Relaxed structures: Cd3HgTl4Cl4

Biaxial strain was applied to Cd3HgTl4Cl4 in the (001) plane. Positive strain is tensile. The atoms and the rest of the lattice relaxed, so that the only stress is the imposed one.

Cd3HgTl4Cl4 (I-42m), -1.2% biaxial strain in the (001) plane, relaxed in r2SCAN:
{"group": "I-42m", "cell": {"a": 6.092, "c": 18.973}, "sites": [["Cd", "2b", 0, 0, 0.5], ["Cd", "4c", 0, 0.5, 0], ["Cl", "8i", 0.2475, 0.2475, 0.3135], ["Hg", "2a", 0, 0, 0], ["Tl", "8i", 0.2481, 0.2481, 0.155]]}

Cd3HgTl4Cl4 (I-42m), -1.2% biaxial strain in the (001) plane, relaxed in PBEsol:
{"group": "I-42m", "cell": {"a": 5.996, "c": 18.388}, "sites": [["Cd", "2b", 0, 0, 0.5], ["Cd", "4c", 0, 0.5, 0], ["Cl", "8i", 0.2482, 0.2482, 0.3147], ["Hg", "2a", 0, 0, 0], ["Tl", "8i", 0.2486, 0.2486, 0.1528]]}

Cd3HgTl4Cl4 (I-42m), -1.2% biaxial strain in the (001) plane, relaxed in HSE06:
{"group": "I-42m", "cell": {"a": 6.193, "c": 19.42}, "sites": [["Cd", "2b", 0, 0, 0.5], ["Cd", "4c", 0, 0.5, 0], ["Cl", "8i", 0.2481, 0.2481, 0.3146], ["Hg", "2a", 0, 0, 0], ["Tl", "8i", 0.2487, 0.2487, 0.1592]]}

Cd3HgTl4Cl4 (I-42m), +1.2% biaxial strain in the (001) plane, relaxed in r2SCAN:
{"group": "I-42m", "cell": {"a": 6.24, "c": 18.56}, "sites": [["Cd", "2b", 0, 0, 0.5], ["Cd", "4c", 0, 0.5, 0], ["Cl", "8i", 0.2465, 0.2465, 0.3186], ["Hg", "2a", 0, 0, 0], ["Tl", "8i", 0.2473, 0.2473, 0.1569]]}

Cd3HgTl4Cl4 (I-42m), +1.2% biaxial strain in the (001) plane, relaxed in PBEsol:
{"group": "I-42m", "cell": {"a": 6.142, "c": 17.928}, "sites": [["Cd", "2b", 0, 0, 0.5], ["Cd", "4c", 0, 0.5, 0], ["Cl", "8i", 0.247, 0.247, 0.3205], ["Hg", "2a", 0, 0, 0], ["Tl", "8i", 0.2476, 0.2476, 0.1547]]}

Cd3HgTl4Cl4 (I-42m), +1.2% biaxial strain in the (001) plane, relaxed in HSE06:
{"group": "I-42m", "cell": {"a": 6.344, "c": 19.092}, "sites": [["Cd", "2b", 0, 0, 0.5], ["Cd", "4c", 0, 0.5, 0], ["Cl", "8i", 0.2478, 0.2478, 0.3185], ["Hg", "2a", 0, 0, 0], ["Tl", "8i", 0.2485, 0.2485, 0.1612]]}

Cd3HgTl4Cl4 (I-42m), +2.4% biaxial strain in the (001) plane, relaxed in r2SCAN:
{"group": "I-42m", "cell": {"a": 6.314, "c": 18.38}, "sites": [["Cd", "2b", 0, 0, 0.5], ["Cd", "4c", 0, 0.5, 0], ["Cl", "8i", 0.2464, 0.2464, 0.3207], ["Hg", "2a", 0, 0, 0], ["Tl", "8i", 0.2472, 0.2472, 0.1577]]}

Cd3HgTl4Cl4 (I-42m), +2.4% biaxial strain in the (001) plane, relaxed in PBEsol:
{"group": "I-42m", "cell": {"a": 6.214, "c": 17.722}, "sites": [["Cd", "2b", 0, 0, 0.5], ["Cd", "4c", 0, 0.5, 0], ["Cl", "8i", 0.2467, 0.2467, 0.323], ["Hg", "2a", 0, 0, 0], ["Tl", "8i", 0.2473, 0.2473, 0.1554]]}

Cd3HgTl4Cl4 (I-42m), +2.4% biaxial strain in the (001) plane, relaxed in HSE06:
{"group": "I-42m", "cell": {"a": 6.419, "c": 18.953}, "sites": [["Cd", "2b", 0, 0, 0.5], ["Cd", "4c", 0, 0.5, 0], ["Cl", "8i", 0.2474, 0.2474, 0.3199], ["Hg", "2a", 0, 0, 0], ["Tl", "8i", 0.2484, 0.2484, 0.162]]}

Cd3HgTl4Cl4 (I-42m), +2.4% biaxial strain in the (001) plane, other dimensions held, relaxed in r2SCAN:
{"group": "I-42m", "cell": {"a": 6.314, "c": 18.754}, "sites": [["Cd", "2b", 0, 0, 0.5], ["Cd", "4c", 0, 0.5, 0], ["Cl", "8i", 0.2468, 0.2468, 0.3189], ["Hg", "2a", 0, 0, 0], ["Tl", "8i", 0.2475, 0.2475, 0.1587]]}

Cd3HgTl4Cl4 (I-42m), +2.4% biaxial strain in the (001) plane, other dimensions held, relaxed in PBEsol:
{"group": "I-42m", "cell": {"a": 6.214, "c": 18.157}, "sites": [["Cd", "2b", 0, 0, 0.5], ["Cd", "4c", 0, 0.5, 0], ["Cl", "8i", 0.2473, 0.2473, 0.3208], ["Hg", "2a", 0, 0, 0], ["Tl", "8i", 0.2477, 0.2477, 0.1565]]}

Cd3HgTl4Cl4 (I-42m), +2.4% biaxial strain in the (001) plane, other dimensions held, relaxed in HSE06:
{"group": "I-42m", "cell": {"a": 6.419, "c": 19.252}, "sites": [["Cd", "2b", 0, 0, 0.5], ["Cd", "4c", 0, 0.5, 0], ["Cl", "8i", 0.2478, 0.2478, 0.3187], ["Hg", "2a", 0, 0, 0], ["Tl", "8i", 0.2486, 0.2486, 0.1629]]}
